Relaxed structures: InB2N3

Biaxial strain was applied to InB2N3 in the (100) plane. Positive strain is tensile. Indices refer to the conventional cell of the ordered crystal (Cmc21). The atoms and the rest of the lattice relaxed, so that the only stress is the imposed one.

InB2N3 (Cmc21), -1.5% biaxial strain in the (100) plane, relaxed in PBEsol:
{"group": "Cmc2_1", "cell": {"a": 2.796, "b": 15.916, "c": 4.357}, "sites": [["B", "4a", 0, 0.094, 0.5008], ["B", "4a", 0, 0.4594, 0.509], ["In", "4a", 0, 0.2064, 0.0319], ["N", "4a", 0, 0.0786, 0.1429], ["N", "4a", 0, 0.1902, 0.5522], ["N", "4a", 0, 0.4489, 0.1382]]}

InB2N3 (Cmc21), -0.75% biaxial strain in the (100) plane, relaxed in PBEsol:
{"group": "Cmc2_1", "cell": {"a": 2.787, "b": 16.037, "c": 4.391}, "sites": [["B", "4a", 0, 0.094, 0.9994], ["B", "4a", 0, 0.4593, 0.9905], ["In", "4a", 0, 0.2064, 0.4688], ["N", "4a", 0, 0.079, 0.357], ["N", "4a", 0, 0.1899, 0.9472], ["N", "4a", 0, 0.4492, 0.3621]]}

InB2N3 (Cmc21), +0.75% biaxial strain in the (100) plane, relaxed in PBEsol:
{"group": "Cmc2_1", "cell": {"a": 2.771, "b": 16.279, "c": 4.457}, "sites": [["B", "4a", 0, 0.094, 0.9996], ["B", "4a", 0, 0.4593, 0.9893], ["In", "4a", 0, 0.2064, 0.4706], ["N", "4a", 0, 0.0795, 0.3566], ["N", "4a", 0, 0.1894, 0.9461], ["N", "4a", 0, 0.4496, 0.3628]]}

InB2N3 (Cmc21), +1.5% biaxial strain in the (100) plane, relaxed in PBEsol:
{"group": "Cmc2_1", "cell": {"a": 2.764, "b": 16.401, "c": 4.49}, "sites": [["B", "4a", 0, 0.0939, 0.9997], ["B", "4a", 0, 0.4592, 0.9885], ["In", "4a", 0, 0.2065, 0.4716], ["N", "4a", 0, 0.0798, 0.3565], ["N", "4a", 0, 0.1891, 0.9455], ["N", "4a", 0, 0.4498, 0.3632]]}

InB2N3 (Cmc21), +1.5% biaxial strain in the (100) plane, other dimensions held, relaxed in PBEsol:
{"group": "Cmc2_1", "cell": {"a": 2.779, "b": 16.401, "c": 4.49}, "sites": [["B", "4a", 0, 0.094, 0.9999], ["B", "4a", 0, 0.4593, 0.9887], ["In", "4a", 0, 0.2066, 0.4713], ["N", "4a", 0, 0.0797, 0.3564], ["N", "4a", 0, 0.1892, 0.9455], ["N", "4a", 0, 0.4498, 0.3631]]}
